Relaxed structures: Ni3Sn

In Ni3Sn, every Sn atom was replaced by Pd, Sb or Pt. Each began in the structure of Ni3Sn, and the atoms and the lattice relaxed within its symmetry.

Ni3Sn (Fm-3m), unstable to distortion according to a learned potential, relaxed in PBE (our DFT code):
{"group": "Fm-3m", "cell": {"a": 5.938}, "sites": [["Ni", "4b", 0, 0, 0.5], ["Ni", "8c", 0.25, 0.25, 0.25], ["Sn", "4a", 0, 0, 0]]}

Ni3Sn (Fm-3m), unstable to distortion according to a learned potential, relaxed in revPBE (VASP):
{"group": "Fm-3m", "cell": {"a": 5.977}, "sites": [["Ni", "4b", 0, 0, 0.5], ["Ni", "8c", 0.25, 0.25, 0.25], ["Sn", "4a", 0, 0, 0]]}

Ni3Pd (Fm-3m), spin-polarized, unstable to distortion according to a learned potential, relaxed in PBE (our DFT code):
{"group": "Fm-3m", "cell": {"a": 5.807}, "sites": [["Ni", "4b", 0, 0, 0.5], ["Ni", "8c", 0.25, 0.25, 0.25], ["Pd", "4a", 0, 0, 0]]}

Ni3Pd (Fm-3m), spin-polarized, unstable to distortion according to a learned potential, relaxed in revPBE (VASP):
{"group": "Fm-3m", "cell": {"a": 5.845}, "sites": [["Ni", "4b", 0, 0, 0.5], ["Ni", "8c", 0.25, 0.25, 0.25], ["Pd", "4a", 0, 0, 0]]}

Ni3Pd (Fm-3m), spin-polarized, unstable to distortion according to a learned potential, relaxed in r2SCAN (VASP):
{"group": "Fm-3m", "cell": {"a": 5.747}, "sites": [["Ni", "4b", 0, 0, 0.5], ["Ni", "8c", 0.25, 0.25, 0.25], ["Pd", "4a", 0, 0, 0]]}

Ni3Sb (Fm-3m), unstable to distortion according to a learned potential, relaxed in PBE (our DFT code):
{"group": "Fm-3m", "cell": {"a": 5.936}, "sites": [["Ni", "4b", 0, 0, 0.5], ["Ni", "8c", 0.25, 0.25, 0.25], ["Sb", "4a", 0, 0, 0]]}

Ni3Sb (Fm-3m), unstable to distortion according to a learned potential, relaxed in revPBE (VASP):
{"group": "Fm-3m", "cell": {"a": 5.97}, "sites": [["Ni", "4b", 0, 0, 0.5], ["Ni", "8c", 0.25, 0.25, 0.25], ["Sb", "4a", 0, 0, 0]]}

Ni3Pt (Fm-3m), spin-polarized, unstable to distortion according to a learned potential, relaxed in PBE (our DFT code):
{"group": "Fm-3m", "cell": {"a": 5.82}, "sites": [["Ni", "4b", 0, 0, 0.5], ["Ni", "8c", 0.25, 0.25, 0.25], ["Pt", "4a", 0, 0, 0]]}

Ni3Pt (Fm-3m), spin-polarized, unstable to distortion according to a learned potential, relaxed in revPBE (VASP):
{"group": "Fm-3m", "cell": {"a": 5.856}, "sites": [["Ni", "4b", 0, 0, 0.5], ["Ni", "8c", 0.25, 0.25, 0.25], ["Pt", "4a", 0, 0, 0]]}
